Relaxed structures: InS

Biaxial strain was applied to InS in the (100) plane. Positive strain is tensile. The atoms and the rest of the lattice relaxed, so that the only stress is the imposed one.

InS (Pnnm), +1.2% biaxial strain in the (100) plane, relaxed in PBE (VASP):
{"group": "Pnnm", "cell": {"a": 4.759, "b": 10.81, "c": 4.045}, "sites": [["In", "4g", 0.118, 0.1209, 0], ["S", "4g", 0.0523, 0.6556, 0]]}

InS (Pnnm), +2.4% biaxial strain in the (100) plane, relaxed in PBE (VASP):
{"group": "Pnnm", "cell": {"a": 4.643, "b": 10.938, "c": 4.093}, "sites": [["In", "4g", 0.1144, 0.1212, 0], ["S", "4g", 0.0505, 0.656, 0]]}

InS (Pnnm), +3.6% biaxial strain in the (100) plane, relaxed in PBE (VASP):
{"group": "Pnnm", "cell": {"a": 4.532, "b": 11.066, "c": 4.141}, "sites": [["In", "4g", 0.1098, 0.1216, 0], ["S", "4g", 0.0496, 0.6565, 0]]}

InS (Pnnm), +3.6% biaxial strain in the (100) plane, other dimensions held, relaxed in PBE (VASP):
{"group": "Pnnm", "cell": {"a": 4.884, "b": 11.066, "c": 4.141}, "sites": [["In", "4g", 0.103, 0.1227, 0], ["S", "4g", 0.0878, 0.661, 0]]}
